Orthorhombic Ba2GaSi from first principles

Ba2GaSi was built from Ba2AlSi (Amm2) by replacing Al by Ga.

Method
Our DFT code relaxed the cell in r2SCAN, with our DFT code's soft PAW datasets, plane waves to 500 eV, Gaussian smearing of 0.1 eV. A copy was also relaxed with PBEsol (our DFT code).

Computing times, on virtual CPUs of a shared AMD EPYC server
Method | k-points | One run
r2SCAN (our DFT code) | 8×8×8 | 74 s on 1 CPU
PBEsol (our DFT code) | 8×8×8 | 37 s on 1 CPU
LAK (VASP) | 8×8×8 | not given
HSE06 (VASP) | 8×8×8 | not given
One run is the wall time to compute the 4-atom cell from scratch, at fixed geometry with those k-points, plus any analysis of its bands, orbitals and charges, which differs between methods. HSE06 (VASP) takes its exact exchange from every second k-point along each axis.

The plasma energy is the unscreened one, from the bands' slopes on the Fermi surface, which was sampled on a fine grid of its own, and not on the k-mesh. It is not the plasmon's energy, which is shifted by transitions between bands. Among metals that have been measured, Drude fits to optical data mostly come within 10% of such values for simple and noble metals. They are up to about 40% lower for transition metals and their compounds, and lower still for strongly correlated ones. The mean over directions is a root mean square. The resistivity is only the part that phonons cause in a perfect, ordered crystal, by the Boltzmann equation with harmonic phonons and no thermal expansion. In tests, half of 74 compounds measured 1.1 to 2 times r2SCAN's value, or 1.2 to 2.1 times PBEsol's, in part from their defects. A quarter measured more, carbides often several times as much, and a few about a third less than was computed. With a mean free path under about 3 nm a real metal's resistivity begins to saturate. That is left out, and may be why PBEsol puts titanium's and vanadium's about 25% high. Vanadium's is 60% high in r2SCAN, which makes its coupling too strong. The mean over directions is the inverse of the mean conductivity, and is near a polycrystal's value.

Properties
Property | Method and value
Formation energy (eV/atom) | r2SCAN gives −0.497, PBEsol gives −0.437
Volume per atom (Å³) | r2SCAN gives 33.75, PBEsol gives 31.84
Resistivity from phonons at 300 K (mean over directions), in μΩ cm | PBEsol gives 168
Drude plasma energy (mean over directions), in eV | r2SCAN gives 2.09, PBEsol gives 2.46

It has no band gap in r2SCAN, and the states at the Fermi level are mainly Ga p and Ba d. It has none in HSE06 either. VdW-DF2 in the program VASP disagrees on the volume per atom, giving 36.43 Å³.

Stability
At 0 K, r2SCAN finds no imaginary vibration in a supercell of 48 atoms.

Structure
{"space_group": "Amm2 (No. 38)", "abc_angstrom": [4.277, 4.975, 12.689], "angles": [90, 90, 90], "sites": [["Ga", "2a", 0, 0, 0.306], ["Si", "2b", 0.5, 0, 0.418], ["Ba", "2a", 0, 0, 0.0001], ["Ba", "2b", 0.5, 0, 0.7199]]}